Relaxed structures: CaTiPt6

In CaTiPt6, every Ca atom was replaced by Al, Zn, Ag or In. Each began in the structure of CaTiPt6, and the atoms and the lattice relaxed within its symmetry.

AlTiPt6 (P4/mmm), relaxed in PBEsol (GPAW):
{"group": "P4/mmm", "cell": {"a": 3.89, "c": 7.769}, "sites": [["Al", "1a", 0, 0, 0], ["Pt", "1c", 0.5, 0.5, 0], ["Pt", "1d", 0.5, 0.5, 0.5], ["Pt", "4i", 0, 0.5, 0.2523], ["Ti", "1b", 0, 0, 0.5]]}

ZnTiPt6 (P4/mmm), relaxed in PBEsol (GPAW):
{"group": "P4/mmm", "cell": {"a": 3.894, "c": 7.732}, "sites": [["Pt", "1c", 0.5, 0.5, 0], ["Pt", "1d", 0.5, 0.5, 0.5], ["Pt", "4i", 0, 0.5, 0.2528], ["Ti", "1b", 0, 0, 0.5], ["Zn", "1a", 0, 0, 0]]}

AgTiPt6 (P4/mmm), relaxed in PBEsol (GPAW):
{"group": "P4/mmm", "cell": {"a": 3.913, "c": 7.86}, "sites": [["Ag", "1a", 0, 0, 0], ["Pt", "1c", 0.5, 0.5, 0], ["Pt", "1d", 0.5, 0.5, 0.5], ["Pt", "4i", 0, 0.5, 0.2593], ["Ti", "1b", 0, 0, 0.5]]}

InTiPt6 (P4/mmm), relaxed in PBEsol (GPAW):
{"group": "P4/mmm", "cell": {"a": 3.943, "c": 7.9}, "sites": [["In", "1a", 0, 0, 0], ["Pt", "1c", 0.5, 0.5, 0], ["Pt", "1d", 0.5, 0.5, 0.5], ["Pt", "4i", 0, 0.5, 0.2619], ["Ti", "1b", 0, 0, 0.5]]}

InTiPt6 (P4/mmm), held on the lattice of CaTiPt6, relaxed in r2SCAN (VASP):
{"group": "P4/mmm", "cell": {"a": 3.996, "c": 7.983}, "sites": [["In", "1a", 0, 0, 0], ["Pt", "1c", 0.5, 0.5, 0], ["Pt", "1d", 0.5, 0.5, 0.5], ["Pt", "4i", 0, 0.5, 0.2628], ["Ti", "1b", 0, 0, 0.5]]}

InTiPt6 (P4/mmm), held on the lattice of CaTiPt6, relaxed in PBEsol (GPAW):
{"group": "P4/mmm", "cell": {"a": 3.966, "c": 7.929}, "sites": [["In", "1a", 0, 0, 0], ["Pt", "1c", 0.5, 0.5, 0], ["Pt", "1d", 0.5, 0.5, 0.5], ["Pt", "4i", 0, 0.5, 0.2623], ["Ti", "1b", 0, 0, 0.5]]}
